YAsS4 (P-1)

The starting structure is a calculated one from the Alexandria database (agm002237392).

How was it computed?
Structure relaxed by HSE06+D3 in the program VASP. Also run on that structure: HLE17 (VASP). Relaxed separately: r2SCAN+D3(BJ) (VASP) and the machine-learned potential PET-OMAD-S+D3(BJ).

Computing times, on virtual CPUs of a shared Intel Xeon server
Method | k-points | One run
HSE06+D3 (VASP) | 2×2×2 | 8.2 min on 4 CPUs
r2SCAN+D3(BJ) (VASP) | 4×4×4 | 2.7 min on 6 CPUs
HLE17 (VASP) | 4×4×4 | 4.5 min on 2 CPUs
HSE12 (VASP) | 2×2×2 | 2.6 min on 8 CPUs
PET-OMAD-S+D3(BJ) | n/a | under 1 s on 1 CPU
One run is the wall time to compute the 12-atom cell from scratch, at fixed geometry with those k-points, plus any analysis of its bands, orbitals and charges, which differs between methods. Semilocal runs correct the energies, forces and stresses of HSE06+D3 (VASP) for a coarse k-mesh, and a single run's time leaves them out.

The formation energy's elemental references include the S8 molecule. HSE06+D3 (VASP): In tests on layered crystals, this functional mostly had a layer's own lattice within 1%, but put the layers 2 to 3% too far apart. HLE17 is the meta-GGA TPSS with its exchange raised by a quarter and its correlation halved, for band gaps. The HSE06+D3 k-mesh is coarse, which can put its gap about 0.1 eV off.

Where are the atoms?
Triclinic, P-1 (No. 2), with a = 6.581 Å, b = 6.675 Å, c = 7.006 Å, α = 86.3°, β = 88.2°, γ = 81.0°
S 2i (0.078, 0.028, 0.745), 2i (0.118, 0.526, 0.779), 2i (0.400, 0.780, 0.094), 2i (0.422, 0.265, 0.376)
As 2i (0.691, 0.239, 0.200)
Y 2i (0.206, 0.201, 0.067)

Y has 7 S at 2.72 to 2.90 Å; As has 4 S at 2.12 to 2.18 Å.

What does the calculation predict?
Property | Method and value
Band gap (eV) | HSE06+D3 gives 2.59, r2SCAN+D3(BJ) gives 1.73, HLE17 gives 1.87
Formation energy (eV/atom) | r2SCAN+D3(BJ) gives −1.102, PET-OMAD-S+D3(BJ) gives −0.984
Volume per atom (Å³) | HSE06+D3 gives 25.27, r2SCAN+D3(BJ) gives 24.38, PET-OMAD-S+D3(BJ) gives 22.12
Bulk modulus (GPa) | PET-OMAD-S+D3(BJ) gives 28
Harmonic-mean electron mass (m_e) | r2SCAN+D3(BJ) gives 0.755, HLE17 gives 1.150

In HSE06+D3 the gap is indirect.

What is known of its stability?
At 0 K, PET-OMAD-S+D3(BJ) finds no imaginary vibration at the zone centre.